Relaxed structures: TaAsCl

A uniaxial stress strained a sheet of TaAsCl along a shortest lattice vector. Positive strain is tensile. The atoms and the rest of the lattice relaxed, so that the only stress is the imposed one.

A sheet of TaAsCl, relaxed in PBEsol:
3
Lattice="3.091 0 0 -1.5455 2.6769 0 0 0 16.8022" pbc="T T F"
Cl 1.546 0.892 6.506
Ta 0 0 8.257
As 1.546 0.892 10.298

A sheet of TaAsCl, +0.8% uniaxial strain along a shortest lattice vector, relaxed in PBEsol (doubtful: the cells may differ in a second way, such as a distortion that only some of them made, so their differences needn't come from the stated change):
3
Lattice="3.1163 0 0 -1.5582 2.6286 0 0 0 16.8022" pbc="T T F"
Cl 1.558 0.873 6.499
Ta 0 0.012 8.258
As 1.558 0.868 10.305

A sheet of TaAsCl, +1.6% uniaxial strain along a shortest lattice vector, relaxed in PBEsol (doubtful: the cells may differ in a second way, such as a distortion that only some of them made, so their differences needn't come from the stated change):
3
Lattice="3.1411 0 0 -1.5705 2.6066 0 0 0 16.8022" pbc="T T F"
Cl 1.571 0.863 6.499
Ta 0 0.017 8.258
As 1.571 0.858 10.304

A sheet of TaAsCl, +3.2% uniaxial strain along a shortest lattice vector, relaxed in PBEsol (doubtful: the cells may differ in a second way, such as a distortion that only some of them made, so their differences needn't come from the stated change):
3
Lattice="3.1905 0 0 -1.5953 2.581 0 0 0 16.8022" pbc="T T F"
Cl 1.595 0.851 6.504
Ta 0 0.025 8.26
As 1.595 0.845 10.298

A sheet of TaAsCl, +3.2% uniaxial strain along a shortest lattice vector, other dimensions held, relaxed in PBEsol:
3
Lattice="3.1905 0 0 -1.5953 2.6774 0 0 0 16.8022" pbc="T T F"
Cl 1.595 0.89 6.53
Ta 0 0.016 8.256
As 1.595 0.879 10.275
